Relaxed structures: Fe3GaAl2

In Fe3GaAl2, one Fe atom in 12 (14-fold site) was replaced by Mn or Co. All runs used one cell of 24 atoms, in which the atoms and the lattice relaxed.

Mn substituting for Fe (14-fold site) in Fe3GaAl2 (P4/mmm), 1 in 12, spin-polarized, relaxed in PBEsol:
{"group": "I4mm", "cell": {"a": 5.72, "c": 17.065}, "sites": [["Al", "8c", 0.2444, 0.2444, 0.581], ["Al", "8c", 0.2498, 0.2498, 0.9175], ["Fe", "2a", 0, 0, 0.0025], ["Fe", "2a", 0, 0, 0.3295], ["Fe", "2a", 0, 0, 0.4975], ["Fe", "2a", 0, 0, 0.6673], ["Fe", "2a", 0, 0, 0.8352], ["Fe", "4b", 0, 0.5, 0.1679], ["Fe", "4b", 0, 0.5, 0.3329], ["Fe", "4b", 0, 0.5, 0.4992], ["Ga", "8c", 0.244, 0.244, 0.7514], ["Mn", "2a", 0, 0, 0.1679]]}

Co substituting for Fe (14-fold site) in Fe3GaAl2 (P4/mmm), 1 in 12, spin-polarized, relaxed in PBEsol:
{"group": "I4mm", "cell": {"a": 5.699, "c": 17.028}, "sites": [["Al", "8c", 0.2497, 0.2497, 0.0829], ["Al", "8c", 0.25, 0.25, 0.4174], ["Co", "2a", 0, 0, 0.1662], ["Fe", "2a", 0, 0, 0.3334], ["Fe", "2a", 0, 0, 0.5002], ["Fe", "2a", 0, 0, 0.6683], ["Fe", "2a", 0, 0, 0.832], ["Fe", "2a", 0, 0, 0.9994], ["Fe", "4b", 0, 0.5, 0.0001], ["Fe", "4b", 0, 0.5, 0.1676], ["Fe", "4b", 0, 0.5, 0.3325], ["Ga", "8c", 0.2483, 0.2483, 0.2498]]}
